Relaxed structures: Ta3AlC2

In Ta3AlC2, one C atom in 16 was replaced by Si, P or Ge. All runs used one cell of 48 atoms, in which the atoms and the lattice relaxed.

Si substituting for C in Ta3AlC2 (P63/mmc), 1 in 16, relaxed in r2SCAN:
{"group": "P3m1", "cell": {"a": 6.224, "c": 19.266}, "sites": [["Al", "1b", "1/3", "2/3", 0.2484], ["Al", "1b", "1/3", "2/3", 0.7557], ["Al", "3d", 0.3327, 0.1663, 0.2486], ["Al", "3d", 0.3407, 0.1704, 0.752], ["C", "1a", 0, 0, 0.9333], ["C", "1c", "2/3", "1/3", 0.0685], ["C", "1c", "2/3", "1/3", 0.4267], ["C", "3d", 0.0006, 0.5003, 0.933], ["C", "3d", 0.1666, 0.3332, 0.0685], ["C", "3d", 0.1676, 0.3352, 0.429], ["C", "3d", 0.5006, 0.0013, 0.5673], ["Si", "1a", 0, 0, 0.5735], ["Ta", "1a", 0, 0, 0.1338], ["Ta", "1a", 0, 0, 0.3637], ["Ta", "1b", "1/3", "2/3", 0.0006], ["Ta", "1b", "1/3", "2/3", 0.5004], ["Ta", "1c", "2/3", "1/3", 0.6321], ["Ta", "1c", "2/3", "1/3", 0.8684], ["Ta", "3d", 0.0001, 0.5, 0.1338], ["Ta", "3d", 0.0024, 0.5012, 0.3638], ["Ta", "3d", 0.1662, 0.3323, 0.8677], ["Ta", "3d", 0.1798, 0.3596, 0.64], ["Ta", "3d", 0.3333, 0.1666, 0.0007], ["Ta", "3d", 0.3433, 0.1717, 0.4938]]}

Si substituting for C in Ta3AlC2 (P63/mmc), 1 in 16, relaxed in PBEsol:
{"group": "P3m1", "cell": {"a": 6.2, "c": 19.177}, "sites": [["Al", "1b", "1/3", "2/3", 0.2484], ["Al", "1b", "1/3", "2/3", 0.7559], ["Al", "3d", 0.3324, 0.1662, 0.2486], ["Al", "3d", 0.3394, 0.1697, 0.752], ["C", "1a", 0, 0, 0.9332], ["C", "1c", "2/3", "1/3", 0.0687], ["C", "1c", "2/3", "1/3", 0.4262], ["C", "3d", 0.0005, 0.5002, 0.9329], ["C", "3d", 0.1666, 0.3333, 0.0686], ["C", "3d", 0.1676, 0.3353, 0.4288], ["C", "3d", 0.5007, 0.0013, 0.5674], ["Si", "1a", 0, 0, 0.5733], ["Ta", "1a", 0, 0, 0.1335], ["Ta", "1a", 0, 0, 0.3642], ["Ta", "1b", "1/3", "2/3", 0.0007], ["Ta", "1b", "1/3", "2/3", 0.5], ["Ta", "1c", "2/3", "1/3", 0.6319], ["Ta", "1c", "2/3", "1/3", 0.8686], ["Ta", "3d", 0.0001, 0.5, 0.1336], ["Ta", "3d", 0.0025, 0.5013, 0.364], ["Ta", "3d", 0.1662, 0.3324, 0.8682], ["Ta", "3d", 0.1803, 0.3607, 0.6399], ["Ta", "3d", "1/3", "1/6", 0.0007], ["Ta", "3d", 0.3444, 0.1722, 0.4936]]}

Si substituting for C in Ta3AlC2 (P63/mmc), 1 in 16, relaxed in HSE06:
{"group": "P3m1", "cell": {"a": 6.211, "c": 19.238}, "sites": [["Al", "1b", "1/3", "2/3", 0.2484], ["Al", "1b", "1/3", "2/3", 0.7556], ["Al", "3d", 0.3327, 0.1663, 0.2487], ["Al", "3d", 0.3399, 0.17, 0.752], ["C", "1a", 0, 0, 0.9334], ["C", "1c", "2/3", "1/3", 0.0684], ["C", "1c", "2/3", "1/3", 0.4269], ["C", "3d", 0.0005, 0.5002, 0.9332], ["C", "3d", 0.1666, 0.3333, 0.0683], ["C", "3d", 0.1676, 0.3353, 0.4292], ["C", "3d", 0.5007, 0.0013, 0.5672], ["Si", "1a", 0, 0, 0.5732], ["Ta", "1a", 0, 0, 0.1336], ["Ta", "1a", 0, 0, 0.364], ["Ta", "1b", "1/3", "2/3", 0.0006], ["Ta", "1b", "1/3", "2/3", 0.5004], ["Ta", "1c", "2/3", "1/3", 0.6319], ["Ta", "1c", "2/3", "1/3", 0.8686], ["Ta", "3d", 0.0001, 0.5, 0.1336], ["Ta", "3d", 0.0023, 0.5011, 0.3641], ["Ta", "3d", 0.1662, 0.3324, 0.868], ["Ta", "3d", 0.1799, 0.3597, 0.6397], ["Ta", "3d", 0.3331, 0.1665, 0.0007], ["Ta", "3d", 0.3436, 0.1718, 0.4938]]}

P substituting for C in Ta3AlC2 (P63/mmc), 1 in 16, relaxed in r2SCAN:
{"group": "P3m1", "cell": {"a": 6.221, "c": 19.253}, "sites": [["Al", "1b", "1/3", "2/3", 0.2483], ["Al", "1b", "1/3", "2/3", 0.7558], ["Al", "3d", 0.3327, 0.1664, 0.2487], ["Al", "3d", 0.3402, 0.1701, 0.752], ["C", "1a", 0, 0, 0.9333], ["C", "1c", "2/3", "1/3", 0.0686], ["C", "1c", "2/3", "1/3", 0.4268], ["C", "3d", 0.0006, 0.5003, 0.933], ["C", "3d", 0.1666, 0.3332, 0.0685], ["C", "3d", 0.1676, 0.3351, 0.4291], ["C", "3d", 0.5008, 0.0015, 0.5672], ["P", "1a", 0, 0, 0.5726], ["Ta", "1a", 0, 0, 0.1339], ["Ta", "1a", 0, 0, 0.3644], ["Ta", "1b", "1/3", "2/3", 0.0007], ["Ta", "1b", "1/3", "2/3", 0.5], ["Ta", "1c", "2/3", "1/3", 0.6319], ["Ta", "1c", "2/3", "1/3", 0.8682], ["Ta", "3d", 0, 0.5, 0.1339], ["Ta", "3d", 0.0021, 0.501, 0.3644], ["Ta", "3d", 0.1661, 0.3323, 0.8677], ["Ta", "3d", 0.1787, 0.3574, 0.6395], ["Ta", "3d", 0.3332, 0.1666, 0.0008], ["Ta", "3d", 0.3438, 0.1719, 0.4936]]}

P substituting for C in Ta3AlC2 (P63/mmc), 1 in 16, relaxed in PBEsol:
{"group": "P3m1", "cell": {"a": 6.196, "c": 19.17}, "sites": [["Al", "1b", "1/3", "2/3", 0.2482], ["Al", "1b", "1/3", "2/3", 0.7559], ["Al", "3d", 0.3324, 0.1662, 0.2487], ["Al", "3d", 0.3389, 0.1694, 0.7521], ["C", "1a", 0, 0, 0.9332], ["C", "1c", "2/3", "1/3", 0.0687], ["C", "1c", "2/3", "1/3", 0.4264], ["C", "3d", 0.0004, 0.5002, 0.9329], ["C", "3d", 0.1666, 0.3333, 0.0687], ["C", "3d", 0.1676, 0.3352, 0.429], ["C", "3d", 0.5008, 0.0015, 0.5674], ["P", "1a", 0, 0, 0.5724], ["Ta", "1a", 0, 0, 0.1335], ["Ta", "1a", 0, 0, 0.3648], ["Ta", "1b", "1/3", "2/3", 0.0007], ["Ta", "1b", "1/3", "2/3", 0.4997], ["Ta", "1c", "2/3", "1/3", 0.6319], ["Ta", "1c", "2/3", "1/3", 0.8684], ["Ta", "3d", 0, 0.5, 0.1336], ["Ta", "3d", 0.0022, 0.5011, 0.3646], ["Ta", "3d", 0.1662, 0.3323, 0.8681], ["Ta", "3d", 0.179, 0.358, 0.6393], ["Ta", "3d", 0.3333, 0.1667, 0.0008], ["Ta", "3d", 0.3445, 0.1722, 0.4936]]}

P substituting for C in Ta3AlC2 (P63/mmc), 1 in 16, relaxed in HSE06:
{"group": "P3m1", "cell": {"a": 6.207, "c": 19.222}, "sites": [["Al", "1b", "1/3", "2/3", 0.2483], ["Al", "1b", "1/3", "2/3", 0.7557], ["Al", "3d", 0.3327, 0.1663, 0.2487], ["Al", "3d", 0.3394, 0.1697, 0.7521], ["C", "1a", 0, 0, 0.9334], ["C", "1c", "2/3", "1/3", 0.0685], ["C", "1c", "2/3", "1/3", 0.427], ["C", "3d", 0.0005, 0.5002, 0.9332], ["C", "3d", 0.1666, 0.3333, 0.0684], ["C", "3d", 0.1676, 0.3352, 0.4293], ["C", "3d", 0.5008, 0.0016, 0.5671], ["P", "1a", 0, 0, 0.5723], ["Ta", "1a", 0, 0, 0.1336], ["Ta", "1a", 0, 0, 0.3647], ["Ta", "1b", "1/3", "2/3", 0.0007], ["Ta", "1b", "1/3", "2/3", 0.5], ["Ta", "1c", "2/3", "1/3", 0.6316], ["Ta", "1c", "2/3", "1/3", 0.8683], ["Ta", "3d", 0, 0.5, 0.1337], ["Ta", "3d", 0.002, 0.501, 0.3648], ["Ta", "3d", 0.1662, 0.3323, 0.868], ["Ta", "3d", 0.1787, 0.3574, 0.6392], ["Ta", "3d", 0.3332, 0.1666, 0.0008], ["Ta", "3d", 0.344, 0.172, 0.4935]]}

Ge substituting for C in Ta3AlC2 (P63/mmc), 1 in 16, relaxed in r2SCAN:
{"group": "P3m1", "cell": {"a": 6.23, "c": 19.294}, "sites": [["Al", "1b", "1/3", "2/3", 0.248], ["Al", "1b", "1/3", "2/3", 0.7569], ["Al", "3d", 0.3324, 0.1662, 0.2484], ["Al", "3d", 0.3413, 0.1707, 0.7525], ["C", "1a", 0, 0, 0.9337], ["C", "1c", "2/3", "1/3", 0.0686], ["C", "1c", "2/3", "1/3", 0.4249], ["C", "3d", 0.0006, 0.5003, 0.9334], ["C", "3d", 0.1666, 0.3332, 0.0686], ["C", "3d", 0.1678, 0.3356, 0.4286], ["C", "3d", 0.5011, 0.0022, 0.5671], ["Ge", "1a", 0, 0, 0.5723], ["Ta", "1a", 0, 0, 0.1338], ["Ta", "1a", 0, 0, 0.3634], ["Ta", "1b", "1/3", "2/3", 0.0008], ["Ta", "1b", "1/3", "2/3", 0.5009], ["Ta", "1c", "2/3", "1/3", 0.6316], ["Ta", "1c", "2/3", "1/3", 0.869], ["Ta", "3d", 0.0001, 0.5, 0.1338], ["Ta", "3d", 0.0031, 0.5015, 0.3635], ["Ta", "3d", 0.1661, 0.3322, 0.8683], ["Ta", "3d", 0.1816, 0.3632, 0.6416], ["Ta", "3d", 0.3333, 0.1666, 0.0009], ["Ta", "3d", 0.3467, 0.1734, 0.492]]}

Ge substituting for C in Ta3AlC2 (P63/mmc), 1 in 16, relaxed in PBEsol:
{"group": "P3m1", "cell": {"a": 6.207, "c": 19.201}, "sites": [["Al", "1b", "1/3", "2/3", 0.2479], ["Al", "1b", "1/3", "2/3", 0.7571], ["Al", "3d", 0.332, 0.166, 0.2484], ["Al", "3d", 0.3399, 0.17, 0.7525], ["C", "1a", 0, 0, 0.9336], ["C", "1c", "2/3", "1/3", 0.0688], ["C", "1c", "2/3", "1/3", 0.4245], ["C", "3d", 0.0005, 0.5003, 0.9333], ["C", "3d", 0.1666, 0.3333, 0.0688], ["C", "3d", 0.1678, 0.3356, 0.4285], ["C", "3d", 0.501, 0.0021, 0.5673], ["Ge", "1a", 0, 0, 0.5722], ["Ta", "1a", 0, 0, 0.1335], ["Ta", "1a", 0, 0, 0.3639], ["Ta", "1b", "1/3", "2/3", 0.0009], ["Ta", "1b", "1/3", "2/3", 0.5003], ["Ta", "1c", "2/3", "1/3", 0.6315], ["Ta", "1c", "2/3", "1/3", 0.8692], ["Ta", "3d", 0, 0.5, 0.1335], ["Ta", "3d", 0.0032, 0.5016, 0.3637], ["Ta", "3d", 0.1661, 0.3323, 0.8687], ["Ta", "3d", 0.182, 0.3641, 0.6413], ["Ta", "3d", 0.3334, 0.1667, 0.0009], ["Ta", "3d", 0.3477, 0.1739, 0.492]]}

Ge substituting for C in Ta3AlC2 (P63/mmc), 1 in 16, relaxed in HSE06:
{"group": "P3m1", "cell": {"a": 6.217, "c": 19.264}, "sites": [["Al", "1b", "1/3", "2/3", 0.248], ["Al", "1b", "1/3", "2/3", 0.7567], ["Al", "3d", 0.3324, 0.1662, 0.2484], ["Al", "3d", 0.3405, 0.1702, 0.7525], ["C", "1a", 0, 0, 0.9338], ["C", "1c", "2/3", "1/3", 0.0685], ["C", "1c", "2/3", "1/3", 0.4252], ["C", "3d", 0.0005, 0.5003, 0.9335], ["C", "3d", 0.1666, 0.3332, 0.0684], ["C", "3d", 0.1679, 0.3357, 0.4287], ["C", "3d", 0.5011, 0.0022, 0.567], ["Ge", "1a", 0, 0, 0.5721], ["Ta", "1a", 0, 0, 0.1336], ["Ta", "1a", 0, 0, 0.3637], ["Ta", "1b", "1/3", "2/3", 0.0008], ["Ta", "1b", "1/3", "2/3", 0.5007], ["Ta", "1c", "2/3", "1/3", 0.6314], ["Ta", "1c", "2/3", "1/3", 0.8691], ["Ta", "3d", 0, 0.5, 0.1336], ["Ta", "3d", 0.0029, 0.5015, 0.3638], ["Ta", "3d", 0.1661, 0.3323, 0.8686], ["Ta", "3d", 0.1816, 0.3633, 0.6412], ["Ta", "3d", 0.3331, 0.1665, 0.0008], ["Ta", "3d", 0.3468, 0.1734, 0.4921]]}
